Relaxed structures: RuCu2Al6

The Cu and Ru atoms of RuCu2Al6 were arranged in different patterns on the sites that they share. All patterns used one cell of 18 atoms with 6 of these sites, and the atoms and the lattice relaxed.

RuCu2Al6 (Fmmm), relaxed in PBEsol (VASP):
{"group": "Fmmm", "cell": {"a": 5.725, "b": 5.737, "c": 17.626}, "sites": [["Al", "8f", 0.25, 0.25, 0.25], ["Al", "16j", 0.25, 0.25, 0.0834], ["Cu", "8i", 0, 0, 0.3306], ["Ru", "4a", 0, 0, 0]]}
